Crystal record: WTa2S5Te (Cm)

This crystal was built from WMo2S5Te (Cm; itself made from MoS2 by substitution) by replacing Mo by Ta.

We optimised the atoms and lattice with plane-wave r2SCAN+D3(BJ), keeping the symmetry. For comparison we relaxed it with rVV10 and the hybrid HSE06+D3(BJ).

Computing times, on virtual CPUs of a shared AMD EPYC server
Method | k-points | One run
r2SCAN+D3(BJ) | 9×9×9 | 2.5 min on 2 CPUs
rVV10 | 9×9×9 | 2.6 min on 1 CPU
r2SCAN | 9×9×9 | 3.4 min on 1 CPU
HISS | 5×5×5 | 2.6 min on 4 CPUs
HSE06+D3(BJ) | 9×9×9 | 85 s on 16 CPUs
One run is the wall time to compute the 9-atom cell from scratch, at fixed geometry with those k-points, plus any analysis of its bands, orbitals and charges, which differs between methods.

The formation energy's elemental references include the S8 molecule. HSE06+D3(BJ): In tests on layered crystals, this functional made a layer's own lattice about 1% too small, and put the layers about 3% too close. The density of states is a broadened average over interpolated bands, and can be 20% or more from the value at the Fermi level itself.

data_WTa2S5Te
_symmetry_space_group_name_H-M 'Cm'
_symmetry_Int_Tables_number 8
_cell_length_a 12.961
_cell_length_b 3.328
_cell_length_c 10.035
_cell_angle_alpha 90
_cell_angle_beta 121.83
_cell_angle_gamma 90
loop_
_atom_site_label
_atom_site_fract_x
_atom_site_fract_y
_atom_site_fract_z
S1 0.2112 0 0.1912
S2 0.8872 0 0.5265
S3 0.6802 0 0.584
S4 0.5632 0 0.8726
S5 0.3372 0 0.9115
Ta1 0.6668 0 0.3295
Ta2 0.3487 0 0.6804
Te1 0.9727 0 0.2472
W1 0.9969 0 0.9911

Formation energy (eV/atom): r2SCAN+D3(BJ) gives −1.021, rVV10 gives −0.897, HSE06+D3(BJ) gives −1.038
Volume per atom (Å³): r2SCAN+D3(BJ) gives 20.43, rVV10 gives 21.11, HSE06+D3(BJ) gives 19.00
Density of states at E_F (states/eV per atom): r2SCAN+D3(BJ) gives 0.29, rVV10 gives 0.47

It has no band gap in r2SCAN+D3(BJ), and the states at the Fermi level are mainly Ta d and S p.